Relaxed structures: Hf3WAl2C2

One point defect at a time was put into Hf3WAl2C2: Hf vacancy (site 2 of 3); W interstitial. The perfect cell has 32 atoms. Its lattice was held, and the atoms relaxed.

A neutral Hf vacancy (site 2 of 3) in Hf3WAl2C2 (P3m1), 32-atom cell, relaxed in r2SCAN (VASP):
{"group": "P3m1", "cell": {"a": 6.38, "c": 14.065}, "sites": [["Al", "1a", 0, 0, 0.2514], ["Al", "1c", "2/3", "1/3", 0.7391], ["Al", "3d", 0.0145, 0.5072, 0.2527], ["Al", "3d", 0.1596, 0.3193, 0.7419], ["C", "1b", "1/3", "2/3", 0.5094], ["C", "1b", "1/3", "2/3", 0.9948], ["C", "3d", 0.3347, 0.1673, 0.5084], ["C", "3d", 0.3467, 0.1733, 0.0008], ["Hf", "1c", "2/3", "1/3", 0.0909], ["Hf", "1c", "2/3", "1/3", 0.4173], ["Hf", "3d", 0.1632, 0.3265, 0.0819], ["Hf", "3d", 0.167, 0.334, 0.4191], ["Hf", "3d", 0.502, 0.004, 0.9067], ["W", "1a", 0, 0, 0.5879], ["W", "3d", 0.5004, 0.0008, 0.5897]]}

A neutral Hf vacancy (site 2 of 3) in Hf3WAl2C2 (P3m1), 32-atom cell, relaxed in PBEsol (VASP):
{"group": "P3m1", "cell": {"a": 6.346, "c": 14.036}, "sites": [["Al", "1a", 0, 0, 0.2511], ["Al", "1c", "2/3", "1/3", 0.7396], ["Al", "3d", 0.0115, 0.5058, 0.2526], ["Al", "3d", 0.1602, 0.3204, 0.7423], ["C", "1b", "1/3", "2/3", 0.5094], ["C", "1b", "1/3", "2/3", 0.995], ["C", "3d", 0.3344, 0.1672, 0.5086], ["C", "3d", 0.3456, 0.1728, 0.0001], ["Hf", "1c", "2/3", "1/3", 0.0903], ["Hf", "1c", "2/3", "1/3", 0.4179], ["Hf", "3d", 0.1634, 0.3268, 0.0819], ["Hf", "3d", 0.167, 0.3339, 0.4192], ["Hf", "3d", 0.5019, 0.0037, 0.9071], ["W", "1a", 0, 0, 0.5877], ["W", "3d", 0.5003, 0.0006, 0.5894]]}

A neutral W interstitial in Hf3WAl2C2 (P3m1), 32-atom cell, relaxed in r2SCAN (VASP):
33
Lattice="3.1901 -5.5254 0 -6.3802 0 0 0 0 -14.0648" pbc="T T T"
C -1.672 -2.843 -13.972
C 1.528 -2.849 -13.982
C -0.071 -0.132 -13.962
C -3.252 -0.094 -13.927
Hf -3.265 -3.779 -12.72
Hf -0.063 -3.769 -12.686
Hf -4.857 -1.034 -12.693
Hf -1.661 -1.028 -12.699
Al -1.681 -4.687 -10.377
Al 1.537 -4.687 -10.379
Al -3.263 -1.984 -10.379
Al -0.064 -1.94 -10.374
W -3.27 -3.777 -8.266
W -0.06 -3.758 -8.296
W -4.857 -1.047 -8.298
W -1.662 -1.043 -8.289
C -1.678 -2.834 -7.158
C -0.076 -0.151 -7.158
C -3.245 -0.103 -7.205
C 1.528 -2.846 -7.149
Hf -1.645 -4.703 -5.963
Hf 1.522 -4.705 -5.885
Hf -0.082 -2 -5.814
Hf -3.273 -1.884 -5.819
W -0.126 -4.67 -3.545
Al -2.184 -3.307 -3.537
Al 1.707 -3.052 -3.532
Al -1.502 -0.844 -3.541
Al -5.317 -0.617 -3.544
Hf 1.526 -4.704 -1.175
Hf -0.08 -2.007 -1.235
Hf -3.269 -1.875 -1.232
Hf -1.648 -4.702 -1.113

A neutral W interstitial in Hf3WAl2C2 (P3m1), 32-atom cell, relaxed in PBEsol (VASP):
33
Lattice="3.1732 -5.4962 0 -6.3465 0 0 0 0 -14.0356" pbc="T T T"
C 1.524 -2.836 -13.956
C -1.66 -2.827 -13.944
C -3.228 -0.093 -13.905
C -0.066 -0.133 -13.936
Hf -3.244 -3.761 -12.697
Hf -0.058 -3.75 -12.669
Hf -4.825 -1.028 -12.672
Hf -1.647 -1.022 -12.676
Al -1.662 -4.668 -10.358
Al 1.527 -4.668 -10.361
Al -3.241 -1.965 -10.36
Al -0.058 -1.931 -10.356
W -0.055 -3.742 -8.267
W -4.824 -1.039 -8.273
W -1.649 -1.034 -8.266
W -3.25 -3.761 -8.244
C -3.221 -0.099 -7.182
C -1.666 -2.824 -7.144
C 1.524 -2.836 -7.131
C -0.07 -0.145 -7.144
Hf -1.631 -4.68 -5.947
Hf 1.521 -4.682 -5.86
Hf -0.078 -1.982 -5.812
Hf -3.251 -1.88 -5.82
W -0.135 -4.65 -3.531
Al -2.205 -3.307 -3.531
Al 1.67 -3.004 -3.526
Al -1.517 -0.866 -3.534
Al -5.331 -0.587 -3.537
Hf 1.525 -4.68 -1.182
Hf -0.076 -1.99 -1.226
Hf -3.247 -1.87 -1.221
Hf -1.635 -4.677 -1.111
